Orthorhombic Sr2WCrO6 from first principles

The starting structure is Materials Project mp-1207052.

VASP relaxed the atoms and the lattice in PBE+U, with PBE PAW potentials (O, Cr_pv, Sr_sv, W_sv), a 520 eV cutoff, Gaussian smearing of 0.05 eV, U = 3.7 eV on Cr d, U = 6.2 eV on W d and 4×4×3 k-points along the computed cell's own vectors. r2SCAN was run once at that geometry, with no U, from the same starting spins. Its potential for Cr has the 3p shell in the core. The spins are collinear and spin–orbit coupling is left out, so no moment has an orbital part. An atom's moment is the part within a sphere round it, so the atoms' moments needn't add up to the cell's. In a test, such moments on V to Ni lay typically 0.2 to 0.4 μB from measured ordered moments. In a test, a search of spin orders like the one below ended with antiparallel spins for three in four known antiferromagnets, and with parallel ones for seven in eight ferromagnets.

Computing times, on virtual CPUs of a shared server
Method | k-points | Work | Runs | Total CPU time
PBE+U (VASP) | 4×4×3 | 1 cell of 20 atoms, relaxed | 8 | 75 min
r2SCAN (VASP) | 4×4×3 | 1 cell of 20 atoms, fixed geometry | 1 | 3.6 h
A total includes any relaxation, mostly from another method's geometry, and further runs for band edges, spin states, other properties or references, whose cells and meshes can differ.

A machine-learned potential finds that the relaxed structure, once disturbed, distorts and gains about 10 meV per atom or more. The relaxed crystal lies within 0.1 Å of the higher symmetry I4/mmm. In a test of crystals so near a higher symmetry, about one in twenty had stopped over 1 meV per atom short of its minimum. The PBE+U formation energy is against the pure elements, each relaxed by the same method but with no U on Cr or W. It includes the fitted corrections of Wang et al. (2021) that the Materials Project uses: −0.687 eV for each O, −1.999 eV for each Cr and −4.438 eV for each W. In a test on known compounds, such values lay typically 0.05 eV per atom from measured enthalpies, and over 0.18 in one case of ten. It doesn't show whether the crystal is stable against other compounds.

The crystal is orthorhombic (Fmmm). Its 20-atom cell in POSCAR format:
Sr2WCrO6
1.0
-2.8607 2.8607 3.9345
2.8607 -2.8607 3.9345
5.6862 5.6862 0
O Cr Sr W
12 2 4 2
Direct
0 0 0.2517
0.5 0.5 0.2483
0.2511 0.7489 0
0.7489 0.2511 0
0.2464 0.2464 0
0.7536 0.7536 0
0.5 0.5 0.7517
0 0 0.7483
0.7511 0.2489 0.5
0.2489 0.7511 0.5
0.7464 0.7464 0.5
0.2536 0.2536 0.5
0.5 0.5 0
0 0 0.5
0.5 0 0.25
0 0.5 0.25
0 0.5 0.75
0.5 0 0.75
0 0 0
0.5 0.5 0.5

Spin moments in μB, in the same order of atoms:
PBE+U: 0.02 −0.02 0.02 0.02 −0.02 −0.02 −0.02 0.02 −0.02 −0.02 0.02 0.02 2.84 −2.84 0.00 0.00 0.00 0.00 0.83 −0.83
r2SCAN: 0.02 −0.02 0.04 0.04 −0.02 −0.02 −0.02 0.02 −0.04 −0.04 0.02 0.02 2.67 −2.67 0.00 0.00 0.00 0.00 0.62 −0.62

Property | Method and value
Net spin moment of the 20-atom cell | PBE+U gives 0.00 μB, r2SCAN gives 0.00 μB
Formation energy | PBE+U gives −2.756 eV/atom
Volume | PBE+U gives 12.80 Å³ per atom

In PBE+U the state given has antiparallel spins that cancel, and a gap at the computed k-points. Its spins started with sizes of 4 μB on Cr and 0.6 μB on W. The cell was doubled to hold this order. The crystal was first relaxed from a start with parallel spins, and two other patterns of signs were then tried at that geometry. The lower lay 203 meV per atom of Cr or W below the first state, so it was relaxed in its turn and is the one given. The first had antiparallel spins that don't cancel, with a net moment of 4.00 μB for this cell. An order that wasn't tried may lie lower. The relaxation kept the symmetry of the atoms and their starting spins. Any distortions of under 0.02 Å were then averaged out. The crystal started in the space group I4/mmm and ended in Fmmm. That change may belong to this one state at 0 K, and need not be seen in a sample.